SbScS2Te (Imm2)

SbScS2Te was derived from SbGaS2Te (Imm2; itself made from Ga2S2Te by substitution) by replacing Ga by Sc.

Our DFT code relaxed the cell in PBE, with our DFT code's soft PAW datasets, plane waves to 420 eV, Gaussian smearing of 0.02 eV. That geometry also served for the hybrid HSE06 (VASP). A copy was also relaxed with the machine-learned potential PET-OMAD-S.

Computing times, on virtual CPUs of a shared Intel Xeon (Granite Rapids) server
Method | k-points | One run
PBE (our DFT code) | 4×4×4 | 1.7 min on 1 CPU
r2SCAN+rVV10 (VASP) | 4×4×4 | not given
HSE06 (VASP) | 2×2×2 | not given
PET-OMAD-S | n/a | under 1 s on 1 CPU
One run is the wall time to compute the 10-atom cell from scratch, at fixed geometry with those k-points, plus any analysis of its bands, orbitals and charges, which differs between methods.

The cell's proportions changed by 44% as it relaxed. A machine-learned potential finds that this structure, once disturbed, distorts and gains at least 151 meV per atom. Spin-orbit coupling is left out of the properties listed below, though the crystal holds Te. The formation energy's elemental references include the S8 molecule. In PBE, the valence edge lies off the points of symmetry and was only roughly located, which at times puts the hole mass 10% or more off. A review of the runs doubts the band gap from HSE06 (VASP), as the k-points may have missed a band edge, or a crossing of bands.

The crystal is orthorhombic (Imm2). Its primitive cell in extended XYZ format, in Å:
10
Lattice="-4.814 4.2368 3.9546 4.814 -4.2368 3.9546 4.814 4.2368 -3.9546" pbc="T T T"
S 2.854 0 3.334
S 0 6.572 1.381
S 0 1.902 1.381
S 1.96 4.237 -0.621
Sc 4.814 1.557 2.848
Sc 4.814 -1.557 2.848
Sb 1.756 0 0.935
Sb 7.872 0 0.935
Te 4.814 0 0.291
Te 0 0 5.913

At 0 K, PBE finds it unstable, with imaginary vibration at the zone centre (down to 68i cm⁻¹).

Property | Method and value
Band gap (eV) | PBE gives 0.57, HSE06 gives 1.17
Formation energy (eV/atom) | PBE gives −0.699, PET-OMAD-S gives −0.694
Volume per atom (Å³) | PBE gives 32.26, PET-OMAD-S gives 29.74
Harmonic-mean electron mass (m_e) | PBE gives 0.662
Harmonic-mean hole mass (m_e) | PBE gives 0.76

In PBE the gap is indirect; the valence edge is mainly Te p and S p; the conduction edge is mainly Sc d and Sb p.